Relaxed structures: Mg2Rh3In

In Mg2Rh3In, every Rh atom was replaced by Co, Cu or Ru. Each began in the structure of Mg2Rh3In, and the atoms and the lattice relaxed within its symmetry.

Mg2Rh3In (Cmmm), relaxed in PBEsol (our DFT code):
{"group": "Cmmm", "cell": {"a": 4.4, "b": 13.198, "c": 3.136}, "sites": [["In", "2a", 0, 0, 0], ["Mg", "4i", 0, 0.3321, 0], ["Rh", "2c", 0, 0.5, 0.5], ["Rh", "4j", 0, 0.1678, 0.5]]}

Mg2Rh3In (Cmmm), relaxed in BEEF-vdW (VASP):
{"group": "Cmmm", "cell": {"a": 4.487, "b": 13.453, "c": 3.196}, "sites": [["In", "2a", 0, 0, 0], ["Mg", "4i", 0, 0.3323, 0], ["Rh", "2c", 0, 0.5, 0.5], ["Rh", "4j", 0, 0.1684, 0.5]]}

Mg2Rh3In (Cmmm), relaxed in WC (SIESTA):
{"group": "Cmmm", "cell": {"a": 4.431, "b": 13.288, "c": 3.155}, "sites": [["In", "2a", 0, 0, 0], ["Mg", "4i", 0, 0.3325, 0], ["Rh", "2c", 0, 0.5, 0.5], ["Rh", "4j", 0, 0.1685, 0.5]]}

Mg2Co3In (Cmmm), spin-polarized, relaxed in HSE06 (our DFT code) (doubtful):
{"group": "Cmmm", "cell": {"a": 4.522, "b": 13.498, "c": 3.315}, "sites": [["Co", "2c", 0, 0.5, 0.5], ["Co", "4j", 0, 0.1646, 0.5], ["In", "2a", 0, 0, 0], ["Mg", "4i", 0, 0.33, 0]]}

Mg2Cu3In (Cmmm), relaxed in BEEF-vdW (VASP):
{"group": "Cmmm", "cell": {"a": 4.403, "b": 13.191, "c": 3.411}, "sites": [["Cu", "2c", 0, 0.5, 0.5], ["Cu", "4j", 0, 0.1733, 0.5], ["In", "2a", 0, 0, 0], ["Mg", "4i", 0, 0.3338, 0]]}

Mg2Cu3In (Cmmm), relaxed in r2SCAN (our DFT code):
{"group": "Cmmm", "cell": {"a": 4.308, "b": 12.903, "c": 3.352}, "sites": [["Cu", "2c", 0, 0.5, 0.5], ["Cu", "4j", 0, 0.1713, 0.5], ["In", "2a", 0, 0, 0], ["Mg", "4i", 0, 0.3333, 0]]}

Mg2Cu3In (Cmmm), relaxed in HSE06 (our DFT code):
{"group": "Cmmm", "cell": {"a": 4.402, "b": 13.239, "c": 3.292}, "sites": [["Cu", "2c", 0, 0.5, 0.5], ["Cu", "4j", 0, 0.1709, 0.5], ["In", "2a", 0, 0, 0], ["Mg", "4i", 0, 0.333, 0]]}

Mg2Ru3In (Cmmm), unstable to distortion according to a learned potential, relaxed in BEEF-vdW (VASP):
{"group": "Cmmm", "cell": {"a": 4.44, "b": 13.311, "c": 3.273}, "sites": [["In", "2a", 0, 0, 0], ["Mg", "4i", 0, 0.3379, 0], ["Ru", "2c", 0, 0.5, 0.5], ["Ru", "4j", 0, 0.1773, 0.5]]}

Mg2Ru3In (Cmmm), unstable to distortion according to a learned potential, relaxed in r2SCAN (our DFT code):
{"group": "Cmmm", "cell": {"a": 4.372, "b": 13.106, "c": 3.241}, "sites": [["In", "2a", 0, 0, 0], ["Mg", "4i", 0, 0.3387, 0], ["Ru", "2c", 0, 0.5, 0.5], ["Ru", "4j", 0, 0.1787, 0.5]]}

Mg2Ru3In (Cmmm), unstable to distortion according to a learned potential, relaxed in HSE06 (our DFT code):
{"group": "Cmmm", "cell": {"a": 4.283, "b": 13.0, "c": 3.331}, "sites": [["In", "2a", 0, 0, 0], ["Mg", "4i", 0, 0.3406, 0], ["Ru", "2c", 0, 0.5, 0.5], ["Ru", "4j", 0, 0.1841, 0.5]]}

Mg2Ru3In (Cmmm), unstable to distortion according to a learned potential, relaxed in WC (SIESTA):
{"group": "Cmmm", "cell": {"a": 4.383, "b": 13.147, "c": 3.245}, "sites": [["In", "2a", 0, 0, 0], ["Mg", "4i", 0, 0.3382, 0], ["Ru", "2c", 0, 0.5, 0.5], ["Ru", "4j", 0, 0.1779, 0.5]]}

Mg2Co3In (Cmmm), held on the lattice of Mg2Rh3In, spin-polarized, relaxed in PBEsol (our DFT code) (doubtful):
{"group": "Cmmm", "cell": {"a": 4.4, "b": 13.198, "c": 3.136}, "sites": [["Co", "2c", 0, 0.5, 0.5], ["Co", "4j", 0, 0.1666, 0.5], ["In", "2a", 0, 0, 0], ["Mg", "4i", 0, 0.3325, 0]]}

Mg2Co3In (Cmmm), held on the lattice of Mg2Rh3In, spin-polarized, relaxed in BEEF-vdW (VASP) (doubtful):
{"group": "Cmmm", "cell": {"a": 4.487, "b": 13.453, "c": 3.196}, "sites": [["Co", "2c", 0, 0.5, 0.5], ["Co", "4j", 0, 0.1661, 0.5], ["In", "2a", 0, 0, 0], ["Mg", "4i", 0, 0.3321, 0]]}

Mg2Co3In (Cmmm), held on the lattice of Mg2Rh3In, spin-polarized, relaxed in r2SCAN (our DFT code) (doubtful):
{"group": "Cmmm", "cell": {"a": 4.417, "b": 13.249, "c": 3.145}, "sites": [["Co", "2c", 0, 0.5, 0.5], ["Co", "4j", 0, 0.1755, 0.5], ["In", "2a", 0, 0, 0], ["Mg", "4i", 0, 0.3387, 0]]}

Mg2Co3In (Cmmm), held on the lattice of Mg2Rh3In, spin-polarized, relaxed in HSE06 (our DFT code) (doubtful):
{"group": "Cmmm", "cell": {"a": 4.405, "b": 13.223, "c": 3.143}, "sites": [["Co", "2c", 0, 0.5, 0.5], ["Co", "4j", 0, 0.1662, 0.5], ["In", "2a", 0, 0, 0], ["Mg", "4i", 0, 0.3299, 0]]}
